Relaxed structures: UMn4P2

Films of UMn4P2 with (001) faces were cut to different thicknesses. Each has the bulk's composition, and bare surfaces. The in-plane lattice was held at the bulk's, and all atoms relaxed.

UMn4P2 (P42/mnm), relaxed in LDA:
{"group": "P4_2/mnm", "cell": {"a": 6.922, "c": 3.544}, "sites": [["Mn", "8i", 0.0817, 0.3458, 0.5], ["P", "4f", 0.2196, 0.7804, 0.5], ["U", "2a", 0, 0, 0]]}

The (001) surface of UMn4P2 (P42/mnm), 3.6 Å film, spin-polarized, relaxed in PBEsol (doubtful):
14
Lattice="6.9644 0 0 0 6.9644 0 0 0 14.7871" pbc="T T F"
P 1.991 1.991 6.083
P 4.973 4.973 6.083
U 0 0 6.803
Mn 4.046 1.337 6.818
Mn 5.628 2.919 6.818
Mn 1.337 4.046 6.818
Mn 2.919 5.628 6.818
Mn 2.145 0.563 7.969
Mn 0.563 2.145 7.969
U 3.482 3.482 7.984
Mn 6.401 4.819 7.969
Mn 4.819 6.401 7.969
P 5.474 1.491 8.704
P 1.491 5.474 8.704

The (001) surface of UMn4P2 (P42/mnm), 3.6 Å film, spin-polarized, relaxed in LDA (doubtful):
14
Lattice="6.9218 0 0 0 6.9218 0 0 0 14.7871" pbc="T T F"
P 2.069 2.069 6.117
P 4.853 4.853 6.117
U 0 0 6.719
Mn 4.073 1.36 6.82
Mn 5.562 2.849 6.82
Mn 1.36 4.073 6.82
Mn 2.849 5.562 6.82
Mn 2.101 0.612 7.967
Mn 0.612 2.101 7.967
Mn 6.31 4.821 7.967
Mn 4.821 6.31 7.967
U 3.461 3.461 8.068
P 5.53 1.392 8.67
P 1.392 5.53 8.67

The (001) surface of UMn4P2 (P42/mnm), 5.4 Å film, spin-polarized, relaxed in PBEsol (doubtful):
21
Lattice="6.9644 0 0 0 6.9644 0 0 0 16.5743" pbc="T T F"
P 1.971 1.971 6.343
P 4.994 4.994 6.343
U 0 0 6.385
Mn 4.064 1.126 6.617
Mn 5.838 2.9 6.617
Mn 1.126 4.064 6.617
Mn 2.9 5.838 6.617
Mn 2.314 0.636 8.287
P 5.584 1.38 8.287
Mn 0.636 2.314 8.287
U 3.482 3.482 8.287
Mn 6.329 4.65 8.287
P 1.38 5.584 8.287
Mn 4.65 6.329 8.287
Mn 4.064 1.126 9.957
Mn 5.838 2.9 9.957
Mn 1.126 4.064 9.957
Mn 2.9 5.838 9.957
U 0 0 10.189
P 1.971 1.971 10.231
P 4.994 4.994 10.231

The (001) surface of UMn4P2 (P42/mnm), 5.4 Å film, spin-polarized, relaxed in LDA (doubtful):
21
Lattice="6.9218 0 0 0 6.9218 0 0 0 16.5743" pbc="T T F"
U 0 0 6.395
P 1.957 1.957 6.394
P 4.965 4.965 6.394
Mn 4.028 1.13 6.674
Mn 5.792 2.894 6.674
Mn 1.13 4.028 6.674
Mn 2.894 5.792 6.674
Mn 2.325 0.605 8.287
P 5.547 1.375 8.287
Mn 0.605 2.325 8.287
U 3.461 3.461 8.287
Mn 6.317 4.597 8.287
P 1.375 5.547 8.287
Mn 4.597 6.317 8.287
Mn 4.028 1.13 9.9
Mn 5.792 2.894 9.9
Mn 1.13 4.028 9.9
Mn 2.894 5.792 9.9
U 0 0 10.179
P 1.957 1.957 10.181
P 4.965 4.965 10.181

The (001) surface of UMn4P2 (P42/mnm), 7.1 Å film, spin-polarized, relaxed in PBEsol:
28
Lattice="6.9644 0 0 0 6.9644 0 0 0 18.3614" pbc="T T F"
P 1.935 1.935 6.379
P 5.029 5.029 6.379
U 0 0 6.489
Mn 4.103 1.116 6.564
Mn 5.848 2.861 6.564
Mn 1.116 4.103 6.564
Mn 2.861 5.848 6.564
U 3.482 3.482 8.119
Mn 2.4 0.584 8.278
Mn 0.584 2.4 8.278
Mn 6.381 4.565 8.278
Mn 4.565 6.381 8.278
P 5.512 1.452 8.356
P 1.452 5.512 8.356
P 2.03 2.03 10.006
P 4.935 4.935 10.006
Mn 4.066 1.083 10.084
Mn 5.882 2.898 10.084
Mn 1.083 4.066 10.084
Mn 2.898 5.882 10.084
U 0 0 10.242
Mn 2.366 0.621 11.797
Mn 0.621 2.366 11.797
Mn 6.343 4.598 11.797
Mn 4.598 6.343 11.797
U 3.482 3.482 11.873
P 5.417 1.547 11.982
P 1.547 5.417 11.982

The (001) surface of UMn4P2 (P42/mnm), 7.1 Å film, spin-polarized, relaxed in LDA (doubtful):
28
Lattice="6.9218 0 0 0 6.9218 0 0 0 18.3614" pbc="T T F"
P 1.902 1.902 6.365
P 5.02 5.02 6.365
U 0 0 6.524
Mn 4.021 1.146 6.678
Mn 5.776 2.901 6.678
Mn 1.146 4.021 6.678
Mn 2.901 5.776 6.678
U 3.461 3.461 8.041
Mn 2.378 0.568 8.268
Mn 0.568 2.378 8.268
Mn 6.353 4.544 8.268
Mn 4.544 6.353 8.268
P 5.483 1.438 8.39
P 1.438 5.483 8.39
P 2.023 2.023 9.971
P 4.899 4.899 9.971
Mn 4.029 1.083 10.093
Mn 5.839 2.892 10.093
Mn 1.083 4.029 10.093
Mn 2.892 5.839 10.093
U 0 0 10.32
Mn 2.315 0.56 11.684
Mn 0.56 2.315 11.684
Mn 6.362 4.607 11.684
Mn 4.607 6.362 11.684
U 3.461 3.461 11.837
P 5.363 1.559 11.996
P 1.559 5.363 11.996

The (001) surface of UMn4P2 (P42/mnm), 8.9 Å film, relaxed in PBEsol (doubtful):
35
Lattice="6.9644 0 0 0 6.9644 0 0 0 20.1486" pbc="T T F"
U 0 0 6.449
P 1.926 1.926 6.41
P 5.039 5.039 6.41
Mn 4.004 0.949 6.579
Mn 6.016 2.96 6.579
Mn 0.949 4.004 6.579
Mn 2.96 6.016 6.579
U 3.482 3.482 8.164
Mn 2.402 0.578 8.306
P 5.453 1.511 8.254
Mn 0.578 2.402 8.306
Mn 6.387 4.562 8.306
P 1.511 5.453 8.254
Mn 4.562 6.387 8.306
U 0 0 10.074
Mn 4.073 1.068 10.074
P 2.014 2.014 10.074
Mn 5.896 2.891 10.074
Mn 1.068 4.073 10.074
P 4.95 4.95 10.074
Mn 2.891 5.896 10.074
Mn 2.402 0.578 11.842
Mn 0.578 2.402 11.842
Mn 6.387 4.562 11.842
Mn 4.562 6.387 11.842
P 5.453 1.511 11.895
P 1.511 5.453 11.895
U 3.482 3.482 11.984
Mn 4.004 0.949 13.57
Mn 6.016 2.96 13.57
Mn 0.949 4.004 13.57
Mn 2.96 6.016 13.57
U 0 0 13.7
P 1.926 1.926 13.738
P 5.039 5.039 13.738

The (001) surface of UMn4P2 (P42/mnm), 8.9 Å film, relaxed in LDA (doubtful):
35
Lattice="6.9218 0 0 0 6.9218 0 0 0 20.1486" pbc="T T F"
P 1.915 1.915 6.439
P 5.007 5.007 6.439
U 0 0 6.472
Mn 3.973 0.939 6.612
Mn 5.982 2.948 6.612
Mn 0.939 3.973 6.612
Mn 2.948 5.982 6.612
U 3.461 3.461 8.172
Mn 2.388 0.572 8.322
P 5.418 1.503 8.267
Mn 0.572 2.388 8.322
Mn 6.35 4.534 8.322
P 1.503 5.418 8.267
Mn 4.534 6.35 8.322
U 0 0 10.074
Mn 4.047 1.061 10.074
P 2.003 2.003 10.074
Mn 5.861 2.875 10.074
Mn 1.061 4.047 10.074
P 4.918 4.918 10.074
Mn 2.875 5.861 10.074
Mn 2.388 0.572 11.827
Mn 0.572 2.388 11.827
Mn 6.35 4.534 11.827
Mn 4.534 6.35 11.827
P 5.418 1.503 11.882
P 1.503 5.418 11.882
U 3.461 3.461 11.976
Mn 3.973 0.939 13.537
Mn 5.982 2.948 13.537
Mn 0.939 3.973 13.537
Mn 2.948 5.982 13.537
U 0 0 13.677
P 1.915 1.915 13.71
P 5.007 5.007 13.71
